Orthorhombic Zr3VN2 from first principles

This crystal was modelled from Zr3TiN2 (Amm2; itself made from Zr2N by substitution) by replacing Ti by V.

How was it computed?
The geometry is from r2SCAN (our DFT code, 500 eV cutoff) under symmetry constraints. Values from PBEsol (our DFT code) follow a separate relaxation.

Computing times, on virtual CPUs of a shared AMD EPYC server
Method | k-points | One run
r2SCAN (our DFT code) | 12×7×7 | 72 s on 1 CPU
PBEsol (our DFT code) | 12×7×7 | 41 s on 1 CPU
MS-PBEl (VASP) | 12×7×7 | not given
TPSS (VASP) | 12×7×7 | not given
HSE06 (our DFT code) | 10×6×6 | 93 s on 4 CPUs
PBEsol+DMFT (w2dynamics) | 12×8×8 | not given
One run is the wall time to compute the 6-atom cell from scratch, at fixed geometry with those k-points, plus any analysis of its bands, orbitals and charges, which differs between methods. DMFT's k-points and times are for primitive cells, which can have fewer atoms, and one run covers its bands and all the iterations of its loop.

The plasma energy is the unscreened one, from the bands' slopes on the Fermi surface, which was sampled on a fine grid of its own, and not on the k-mesh. It is not the plasmon's energy, which is shifted by transitions between bands. Among metals that have been measured, Drude fits to optical data mostly come within 10% of such values for simple and noble metals. They are up to about 40% lower for transition metals and their compounds, and lower still for strongly correlated ones. The mean over directions is a root mean square. The product ρλ of resistivity and mean free path follows from the Fermi surface alone, which was sampled on a fine grid of its own, and not on the k-mesh. It assumes one mean free path λ for all electrons, and gives neither ρ nor λ by itself. The smaller it is, the less resistivity a thin film's or wire's surfaces add. As a guide to real films it is rough: among metals that have been measured, fits to resistivity against thickness match it for some, and are larger for most, at times tenfold. The mean over directions is a harmonic one.

Where are the atoms?
data_Zr3VN2
_symmetry_space_group_name_H-M 'Amm2'
_symmetry_Int_Tables_number 38
_cell_length_a 3.199
_cell_length_b 7.687
_cell_length_c 7.141
_cell_angle_alpha 90
_cell_angle_beta 90
_cell_angle_gamma 90
loop_
_atom_site_label
_atom_site_fract_x
_atom_site_fract_y
_atom_site_fract_z
N1 0 0 0.9766
N2 0.5 0 0.5168
V1 0.5 0 0.8003
Zr1 0 0.292 0.0028
Zr2 0.5 0 0.2008

What does the calculation predict?
Property | r2SCAN | PBEsol
Formation energy (eV/atom) | −1.219 | −1.231
Volume per atom (Å³) | 14.63 | 14.29
Drude plasma energy (mean over directions), in eV | 3.18 | 3.12
Resistivity times mean free path, ρλ (mean over directions), in 10⁻¹⁶ Ω m² | 17.5 | 17.3

It has no band gap in r2SCAN, and the states at the Fermi level are mainly Zr d and V d. It has none in HSE06 either. Dynamical mean-field theory (PBEsol+DMFT in w2dynamics; U = 5.8 eV and J = 0.64 eV on V d; a static U of 6 eV on N p) describes the paramagnet at 600 K. Such results depend on U and J, and some true Mott insulators stay metals. The paramagnet is a Fermi liquid. It has a mass enhancement of 1.2 and no large unscreened d moment.

What is known of its stability?
At 0 K, PBEsol finds it unstable against strain.